HfZr3Ti2S4Se8 (P1)

HfZr3Ti2S4Se8 was built from Hf2TiS2Se4 (C2/m; itself made from HfSe2 by substitution) by replacing 75% of the Hf by Zr in an ordered pattern.

How was it computed?
Our DFT code relaxed the cell in r2SCAN+D3(BJ), with our DFT code's soft PAW datasets, plane waves to 500 eV, Gaussian smearing of 0.1 eV. That geometry also served for the hybrid HSE06+D3(BJ) (our DFT code). A copy was also relaxed with rVV10 (our DFT code).

Computing times, on virtual CPUs of a shared Intel Xeon server
Method | k-points | One run
r2SCAN+D3(BJ) (our DFT code) | 5×5×3 | 3 min on 4 CPUs
r2SCAN+D3(BJ) (VASP) | 5×5×3 | not given
rVV10 (our DFT code) | 5×5×3 | 3.7 min on 2 CPUs
HSE06+D3(BJ) (our DFT code) | 3×3×2 | 4.7 min on 2 CPUs
One run is the wall time to compute the 18-atom cell from scratch, at fixed geometry with those k-points, plus any analysis of its bands, orbitals and charges, which differs between methods. Semilocal runs correct the energies, forces and stresses of HSE06+D3(BJ) (our DFT code) for a coarse k-mesh, and a single run's time leaves them out.

The formation energy's elemental references include the S8 molecule. The HSE06+D3(BJ) k-mesh is coarse, which can put its gap about 0.05 eV off.

What does the calculation predict?
Method | Band gap (eV) | Formation energy (eV/atom) | Volume per atom (Å³)
r2SCAN+D3(BJ) | 0.37 | −1.572 | 23.40
HSE06+D3(BJ) | 0.81 | n/a | n/a
rVV10 | 0.13 | −1.350 | 23.97

In r2SCAN+D3(BJ) the gap is nearly direct in this ordered cell; the valence edge is mainly Se p; the conduction edge is mainly Ti d. r2SCAN in our DFT code has no result, as its electronic state failed the program's own checks.

Where are the atoms?
The crystal is triclinic (P1). Its primitive cell in POSCAR format:
HfZr3Ti2S4Se8
1.0
-3.666 6.0289 0.0032
-3.6666 -6.0293 -0.0037
1.8339 -0.0245 9.5271
S Ti Se Zr Hf
4 2 8 3 1
Direct
0.0116 0.7723 0.5572
0.5065 0.2672 0.5572
0.4911 0.731 0.4442
0.9921 0.2315 0.4465
0.9993 0 0
0.4985 0.498 0.9989
0.1827 0.9244 0.2142
0.683 0.4244 0.215
0.1501 0.4016 0.103
0.6504 0.9019 0.1027
0.3493 0.0991 0.8955
0.8503 0.5987 0.8975
0.316 0.5733 0.7848
0.8189 0.0763 0.7843
0.8312 0.8356 0.3338
0.3319 0.3358 0.3343
0.6692 0.6647 0.6663
0.168 0.1642 0.6647